Relaxed structures: Sn2SSe2Te

In Sn2SSe2Te, one Te atom in 4 was replaced by Cl or Sb. All runs used one cell of 24 atoms, in which the atoms and the lattice relaxed.

Sn2SSe2Te (C2/m), relaxed in SG4 (VASP):
{"group": "C2/m", "cell": {"a": 12.941, "b": 7.68, "c": 7.635, "beta": 122.16}, "sites": [["S", "4i", 0.2369, 0.5, 0.7159], ["Se", "8j", 0.0025, 0.2472, 0.2554], ["Sn", "2b", 0, 0.5, 0], ["Sn", "2d", 0, 0.5, 0.5], ["Sn", "4f", 0.25, 0.25, 0.5], ["Te", "4i", 0.2364, 0, 0.7746]]}

Cl substituting for Te in Sn2SSe2Te (C2/m), 1 in 4, relaxed in r2SCAN (our DFT code):
24
Lattice="0 7.78 0 -6.928 -3.89 0.0103 -2.3305 -3.89 12.3309" pbc="T T T"
Sn -6.85 0 0.048
Sn -3.538 -1.883 0.055
Sn -3.538 1.883 0.055
Se -1.223 1.972 1.433
S -4.399 3.89 1.432
Se -1.223 5.809 1.433
Te -4.677 0 1.919
Sn -2.312 3.89 3.099
Te -6.888 -3.89 4.35
Se -3.418 -1.961 4.626
S -7.15 0 4.648
Se -3.418 1.961 4.626
Sn -8.063 -1.945 6.166
Sn -8.063 1.945 6.166
Sn -4.615 3.89 6.17
S -2.082 0 7.645
Se -5.787 -1.945 7.7
Se -5.787 1.945 7.7
Te -2.326 3.89 7.963
Sn -6.924 -3.89 9.186
Se -8.063 -5.822 10.781
S -4.884 -3.89 10.847
Se -8.063 -1.958 10.781
Cl -4.707 0 10.785

Cl substituting for Te in Sn2SSe2Te (C2/m), 1 in 4, relaxed in PBEsol (our DFT code):
24
Lattice="0 7.6952 0 -6.8495 -3.8476 0.0181 -2.3183 -3.8476 12.1822" pbc="T T T"
Sn -6.786 0 0.041
Sn -3.51 -1.854 0.071
Sn -3.51 1.854 0.071
Se -1.191 1.919 1.432
S -4.389 3.848 1.441
Se -1.191 5.776 1.432
Te -4.649 0 1.958
Sn -2.287 3.848 3.06
Te -6.811 -3.848 4.254
Se -3.398 -1.904 4.56
S -7.034 0 4.589
Se -3.398 1.904 4.56
Sn -7.971 -1.924 6.095
Sn -7.971 1.924 6.095
Sn -4.566 3.848 6.094
Se -5.705 -1.892 7.615
S -2.095 0 7.55
Se -5.705 1.892 7.615
Te -2.304 3.848 7.913
Sn -6.851 -3.848 9.075
Se -8.008 -5.789 10.635
Se -8.008 -1.906 10.635
S -4.813 -3.848 10.714
Cl -4.655 0 10.653

Cl substituting for Te in Sn2SSe2Te (C2/m), 1 in 4, relaxed in SG4 (VASP):
24
Lattice="0 7.6689 0 -6.8198 -3.8345 0.0205 -2.3126 -3.8345 12.1546" pbc="T T T"
Sn -6.755 0 0.042
Sn -3.496 -1.844 0.075
Sn -3.496 1.844 0.075
Se -1.181 1.907 1.434
S -4.375 3.834 1.44
Se -1.181 5.762 1.434
Te -4.628 0 1.966
Sn -2.278 3.834 3.052
Te -6.786 -3.834 4.239
Se -3.391 -1.892 4.547
Se -3.391 1.892 4.547
S -7 0 4.581
Sn -7.94 -1.918 6.082
Sn -7.94 1.918 6.082
Sn -4.549 3.834 6.079
S -2.095 0 7.532
Se -5.68 -1.881 7.599
Se -5.68 1.881 7.599
Te -2.295 3.834 7.899
Sn -6.825 -3.834 9.053
Se -7.98 -5.774 10.609
Se -7.98 -1.895 10.609
Cl -4.636 0 10.635
S -4.793 -3.834 10.691

Sb substituting for Te in Sn2SSe2Te (C2/m), 1 in 4, relaxed in r2SCAN (our DFT code):
24
Lattice="0 7.8479 0 -7.0438 -3.924 0.0479 -2.4397 -3.924 12.2119" pbc="T T T"
Se -1.226 1.983 1.55
Se -1.226 5.865 1.55
S -4.463 3.924 1.562
Te -4.738 0 1.751
Sn -2.365 3.924 3.042
Te -7.036 -3.924 4.356
Se -3.488 -1.994 4.614
Se -3.488 1.994 4.614
S -7.345 0 4.695
Sn -4.71 3.924 6.132
Sn -8.263 -1.951 6.165
Sn -8.263 1.951 6.165
S -2.117 0 7.581
Se -5.963 -1.986 7.679
Se -5.963 1.986 7.679
Te -2.436 3.924 7.921
Sn -7.108 -3.924 9.231
Sb -4.781 0 10.425
Se -8.281 -5.863 10.709
S -5.044 -3.924 10.749
Se -8.281 -1.985 10.709
Sn -5.977 -1.933 12.202
Sn -2.441 0 12.176
Sn -5.977 1.933 12.202

Sb substituting for Te in Sn2SSe2Te (C2/m), 1 in 4, relaxed in PBEsol (our DFT code):
24
Lattice="0 7.7271 0 -6.9566 -3.8636 0.0769 -2.4612 -3.8636 12.005" pbc="T T T"
Se -1.19 1.912 1.546
Se -1.19 5.815 1.546
S -4.453 3.864 1.581
Te -4.72 0 1.786
Sn -2.33 3.864 3.015
Te -6.996 -3.864 4.247
Se -3.481 -1.914 4.511
Se -3.481 1.914 4.511
S -7.219 0 4.639
Sn -4.667 3.864 6.019
Sn -8.188 -1.917 6.109
Sn -8.188 1.917 6.109
S -2.153 0 7.502
Se -5.869 -1.902 7.615
Se -5.869 1.902 7.615
Te -2.448 3.864 7.856
Sn -7.029 -3.864 9.104
Sb -4.832 0 10.096
Se -8.246 -5.818 10.517
Se -8.246 -1.909 10.517
S -4.966 -3.864 10.595
Sn -2.497 0 11.931
Sn -5.961 -1.897 12.03
Sn -5.961 1.897 12.03

Sb substituting for Te in Sn2SSe2Te (C2/m), 1 in 4, relaxed in SG4 (VASP):
24
Lattice="0 7.6923 0 -6.9168 -3.8462 0.0835 -2.4591 -3.8462 11.9684" pbc="T T T"
Se -1.177 1.895 1.549
Se -1.177 5.797 1.549
S -4.438 3.846 1.578
Te -4.691 0 1.791
Sn -2.32 3.846 3.009
Te -6.97 -3.846 4.231
Se -3.475 -1.897 4.493
Se -3.475 1.897 4.493
S -7.174 0 4.634
Sn -4.649 3.846 6.001
Sn -8.148 -1.908 6.1
Sn -8.148 1.908 6.1
S -2.159 0 7.483
Se -5.835 -1.885 7.603
Se -5.835 1.885 7.603
Te -2.441 3.846 7.843
Sn -6.996 -3.846 9.083
Sb -4.815 0 10.05
Se -8.215 -5.802 10.486
Se -8.215 -1.891 10.486
S -4.935 -3.846 10.567
Sn -2.498 0 11.892
Sn -5.934 -1.886 11.996
Sn -5.934 1.886 11.996
